Relaxed structures: Sr3NSb

Hydrostatic pressure was applied to Sr3NSb. The atoms and the lattice relaxed at each pressure.

Sr3NSb (Pm-3m), relaxed in PBEsol (Quantum ESPRESSO):
{"group": "Pm-3m", "cell": {"a": 5.131}, "sites": [["N", "1b", 0.5, 0.5, 0.5], ["Sb", "1a", 0, 0, 0], ["Sr", "3c", 0, 0.5, 0.5]]}

Sr3NSb (Pm-3m), relaxed in rev-vdW-DF2 (CP2K):
{"group": "Pm-3m", "cell": {"a": 5.205}, "sites": [["N", "1b", 0.5, 0.5, 0.5], ["Sb", "1a", 0, 0, 0], ["Sr", "3c", 0, 0.5, 0.5]]}

Sr3NSb (Pm-3m), at 1 GPa, relaxed in PBEsol (Quantum ESPRESSO):
{"group": "Pm-3m", "cell": {"a": 5.099}, "sites": [["N", "1b", 0.5, 0.5, 0.5], ["Sb", "1a", 0, 0, 0], ["Sr", "3c", 0, 0.5, 0.5]]}

Sr3NSb (Pm-3m), at 1 GPa, relaxed in rev-vdW-DF2 (CP2K):
{"group": "Pm-3m", "cell": {"a": 5.17}, "sites": [["N", "1b", 0.5, 0.5, 0.5], ["Sb", "1a", 0, 0, 0], ["Sr", "3c", 0, 0.5, 0.5]]}

Sr3NSb (Pm-3m), at 2 GPa, relaxed in PBEsol (Quantum ESPRESSO):
{"group": "Pm-3m", "cell": {"a": 5.07}, "sites": [["N", "1b", 0.5, 0.5, 0.5], ["Sb", "1a", 0, 0, 0], ["Sr", "3c", 0, 0.5, 0.5]]}

Sr3NSb (Pm-3m), at 2 GPa, relaxed in rev-vdW-DF2 (CP2K):
{"group": "Pm-3m", "cell": {"a": 5.137}, "sites": [["N", "1b", 0.5, 0.5, 0.5], ["Sb", "1a", 0, 0, 0], ["Sr", "3c", 0, 0.5, 0.5]]}

Sr3NSb (Pm-3m), at 3 GPa, relaxed in PBEsol (Quantum ESPRESSO):
{"group": "Pm-3m", "cell": {"a": 5.042}, "sites": [["N", "1b", 0.5, 0.5, 0.5], ["Sb", "1a", 0, 0, 0], ["Sr", "3c", 0, 0.5, 0.5]]}

Sr3NSb (Pm-3m), at 3 GPa, relaxed in rev-vdW-DF2 (CP2K):
{"group": "Pm-3m", "cell": {"a": 5.106}, "sites": [["N", "1b", 0.5, 0.5, 0.5], ["Sb", "1a", 0, 0, 0], ["Sr", "3c", 0, 0.5, 0.5]]}
